Relaxed structures: PtZn2

One point defect at a time was put into PtZn2: H interstitial; N interstitial. The perfect cell has 24 atoms. Its lattice was held, and the atoms relaxed.

A neutral H interstitial in PtZn2 (Fm-3m), 24-atom cell, relaxed in PBE (Quantum ESPRESSO):
{"group": "Immm", "cell": {"a": 8.431, "b": 8.431, "c": 11.923}, "sites": [["H", "2c", 0, 0, 0.5], ["Pt", "4g", 0, 0.2518, 0], ["Pt", "4h", 0, 0.2273, 0.5], ["Pt", "8m", 0.2392, 0.5, 0.2582], ["Zn", "4i", 0, 0, 0.1213], ["Zn", "4i", 0, 0, 0.3449], ["Zn", "4j", 0, 0.5, 0.1254], ["Zn", "4j", 0, 0.5, 0.3912], ["Zn", "16o", 0.2491, 0.2563, 0.1257]]}

A neutral N interstitial in PtZn2 (Fm-3m), 24-atom cell, relaxed in PBE (Quantum ESPRESSO):
25
Lattice="0 5.9614 5.9614 5.9614 0 5.9614 5.9614 5.9614 0" pbc="T T T"
Zn 1.343 1.493 1.542
Zn 4.333 4.403 1.64
N 4.935 2.951 2.978
Pt 8.877 6.005 2.978
Zn 4.333 4.403 4.317
Zn 4.482 1.561 4.431
Zn 4.338 7.535 4.423
Zn 7.304 7.454 4.415
Zn 1.331 4.5 4.518
Zn 7.398 4.578 4.537
Pt 5.682 5.919 5.85
Pt 8.857 8.972 5.923
Pt 8.857 3.01 5.995
Pt 11.644 5.919 6.069
Zn 7.543 7.116 6.994
Zn 7.292 4.5 7.4
Zn 7.398 10.54 7.382
Zn 4.333 4.485 7.45
Zn 4.482 7.522 7.487
Zn 10.299 7.535 7.495
Pt 8.773 6.043 8.94
Pt 6.926 8.558 8.94
Pt 11.839 9.008 8.94
Zn 10.295 10.446 10.43
Zn 7.543 7.116 10.886
